Relaxed structures: Al3AsSb2

In Al3AsSb2, every Sb atom was replaced by P or Bi. Each began in the structure of Al3AsSb2, and the atoms and the lattice relaxed within its symmetry.

Al3AsSb2 (P3m1), relaxed in PBEsol+D3(BJ) (GPAW):
{"group": "P3m1", "cell": {"a": 4.2, "c": 10.302}, "sites": [["Al", "1a", 0, 0, 0.014], ["Al", "1b", "1/3", "2/3", 0.3198], ["Al", "1c", "2/3", "1/3", 0.667], ["As", "1a", 0, 0, 0.2516], ["Sb", "1b", "1/3", "2/3", 0.5754], ["Sb", "1c", "2/3", "1/3", 0.9221]]}

Al3AsP2 (P3m1), relaxed in PBEsol+D3(BJ) (GPAW):
{"group": "P3m1", "cell": {"a": 3.889, "c": 9.525}, "sites": [["Al", "1a", 0, 0, 0.9933], ["Al", "1b", "1/3", "2/3", 0.3401], ["Al", "1c", "2/3", "1/3", 0.6667], ["As", "1a", 0, 0, 0.2489], ["P", "1b", "1/3", "2/3", 0.5871], ["P", "1c", "2/3", "1/3", 0.9139]]}

Al3AsBi2 (P3m1), relaxed in PBEsol (VASP):
{"group": "P3m1", "cell": {"a": 4.328, "c": 10.634}, "sites": [["Al", "1a", 0, 0, 0.019], ["Al", "1b", "1/3", "2/3", 0.3153], ["Al", "1c", "2/3", "1/3", 0.6673], ["As", "1a", 0, 0, 0.2513], ["Bi", "1b", "1/3", "2/3", 0.573], ["Bi", "1c", "2/3", "1/3", 0.9241]]}

Al3AsBi2 (P3m1), relaxed in PBEsol+D3(BJ) (GPAW):
{"group": "P3m1", "cell": {"a": 4.28, "c": 10.521}, "sites": [["Al", "1a", 0, 0, 0.0193], ["Al", "1b", "1/3", "2/3", 0.3149], ["Al", "1c", "2/3", "1/3", 0.6674], ["As", "1a", 0, 0, 0.2522], ["Bi", "1b", "1/3", "2/3", 0.5724], ["Bi", "1c", "2/3", "1/3", 0.9239]]}

Al3AsBi2 (P3m1), relaxed in LDA (CP2K):
{"group": "P3m1", "cell": {"a": 4.284, "c": 10.505}, "sites": [["Al", "1a", 0, 0, 0.0179], ["Al", "1b", "1/3", "2/3", 0.3161], ["Al", "1c", "2/3", "1/3", 0.6671], ["As", "1a", 0, 0, 0.2509], ["Bi", "1b", "1/3", "2/3", 0.574], ["Bi", "1c", "2/3", "1/3", 0.9241]]}

Al3AsBi2 (P3m1), held on the lattice of Al3AsSb2, relaxed in r2SCAN (VASP):
{"group": "P3m1", "cell": {"a": 4.255, "c": 10.435}, "sites": [["Al", "1a", 0, 0, 0.0189], ["Al", "1b", "1/3", "2/3", 0.3153], ["Al", "1c", "2/3", "1/3", 0.6672], ["As", "1a", 0, 0, 0.252], ["Bi", "1b", "1/3", "2/3", 0.5728], ["Bi", "1c", "2/3", "1/3", 0.9238]]}

Al3AsBi2 (P3m1), held on the lattice of Al3AsSb2, relaxed in PBEsol (VASP):
{"group": "P3m1", "cell": {"a": 4.249, "c": 10.417}, "sites": [["Al", "1a", 0, 0, 0.0195], ["Al", "1b", "1/3", "2/3", 0.3143], ["Al", "1c", "2/3", "1/3", 0.6673], ["As", "1a", 0, 0, 0.2529], ["Bi", "1b", "1/3", "2/3", 0.5722], ["Bi", "1c", "2/3", "1/3", 0.9239]]}

Al3AsBi2 (P3m1), held on the lattice of Al3AsSb2, relaxed in PBEsol+D3(BJ) (GPAW):
{"group": "P3m1", "cell": {"a": 4.2, "c": 10.302}, "sites": [["Al", "1a", 0, 0, 0.02], ["Al", "1b", "1/3", "2/3", 0.3138], ["Al", "1c", "2/3", "1/3", 0.6673], ["As", "1a", 0, 0, 0.2539], ["Bi", "1b", "1/3", "2/3", 0.5714], ["Bi", "1c", "2/3", "1/3", 0.9237]]}

Al3AsBi2 (P3m1), held on the lattice of Al3AsSb2, relaxed in LDA (CP2K):
{"group": "P3m1", "cell": {"a": 4.206, "c": 10.306}, "sites": [["Al", "1a", 0, 0, 0.0182], ["Al", "1b", "1/3", "2/3", 0.3155], ["Al", "1c", "2/3", "1/3", 0.6671], ["As", "1a", 0, 0, 0.2522], ["Bi", "1b", "1/3", "2/3", 0.5732], ["Bi", "1c", "2/3", "1/3", 0.9238]]}
